Crystal record: TaNbSn2S4Se4 (P-1)

This crystal was derived from NbSnS2Se2 (C2/m; itself made from SnS2 by substitution) by replacing 50% of the Nb by Ta in an ordered pattern.

How was it computed?
The geometry is from r2SCAN+D3(BJ) (our DFT code, 500 eV cutoff) under symmetry constraints. Values from the hybrid HSE06+D3(BJ) (our DFT code) and rVV10 (our DFT code) follow a separate relaxation.

Computing times, on virtual CPUs of a shared AMD EPYC server
Method | k-points | One run
r2SCAN+D3(BJ) (our DFT code) | 5×5×5 | 2.5 min on 1 CPU
r2SCAN+D3(BJ) (VASP) | 5×5×5 | not given
rVV10 (our DFT code) | 5×5×5 | 2.1 min on 1 CPU
r2SCAN+SOC (our DFT code) | 5×5×5 | 1.7 min on 6 CPUs
TM (VASP) | 5×5×5 | not given
HSE12s (our DFT code) | 5×5×5 | 1.7 min on 8 CPUs
HSE06+D3(BJ) (our DFT code) | 5×5×5 | 95 s on 8 CPUs
PBEsol+DMFT (w2dynamics) | 6×6×6 | not given
One run is the wall time to compute the 12-atom cell from scratch, at fixed geometry with those k-points, plus any analysis of its bands, orbitals and charges, which differs between methods. DMFT's k-points and times are for primitive cells, which can have fewer atoms, and one run covers its bands and all the iterations of its loop.

The formation energy's elemental references include the S8 molecule. HSE06+D3(BJ) (our DFT code): In tests on layered crystals, this functional made a layer's own lattice about 1% too small, and put the layers about 3% too close. HSE06+D3(BJ) tends to make a metal's bands too wide and its moments too large, so a GGA is often nearer to measurement. The density of states is a broadened average over interpolated bands, and can be 20% or more from the value at the Fermi level itself.

Where are the atoms?
data_TaNbSn2S4Se4
_symmetry_space_group_name_H-M 'P-1'
_symmetry_Int_Tables_number 2
_cell_length_a 7.002
_cell_length_b 7.142
_cell_length_c 7.169
_cell_angle_alpha 104.49
_cell_angle_beta 104.86
_cell_angle_gamma 115.8
loop_
_atom_site_label
_atom_site_fract_x
_atom_site_fract_y
_atom_site_fract_z
S1 0.0361 0.2667 0.8275
S2 0.0356 0.2667 0.3234
Se1 0.4512 0.1876 0.6595
Se2 0.4491 0.1836 0.1587
Ta1 0 0 0
Nb1 0 0 0.5
Sn1 0.5 0.5 0
Sn2 0.5 0.5 0.5

What does the calculation predict?
Property | Method and value
Formation energy (eV/atom) | r2SCAN+D3(BJ) gives −0.760, HSE06+D3(BJ) gives −0.725, rVV10 gives −0.653
Volume per atom (Å³) | r2SCAN+D3(BJ) gives 23.65, HSE06+D3(BJ) gives 22.05, rVV10 gives 24.42
Bulk modulus (GPa) | rVV10 gives 37
Density of states within 0.4 eV of E_F (states/eV per atom) | r2SCAN+D3(BJ) gives 0.34, HSE06+D3(BJ) gives 0.27, rVV10 gives 0.38

It has no band gap in r2SCAN+D3(BJ). It has none in HSE12s or HSE06+D3(BJ) either. Dynamical mean-field theory (PBEsol+DMFT in w2dynamics; U = 3 eV and J = 0.48 eV on Nb d; a static U of 3 eV on S p and 3 eV on Se p) describes the paramagnet at 600 K. Such results depend on U and J, and some true Mott insulators stay metals. The paramagnet is a Fermi liquid. It has a mass enhancement of 1.1 and no large unscreened d moment.

What is known of its stability?
At 0 K, rVV10 finds it unstable, with imaginary vibration at the zone centre (down to 103i cm⁻¹).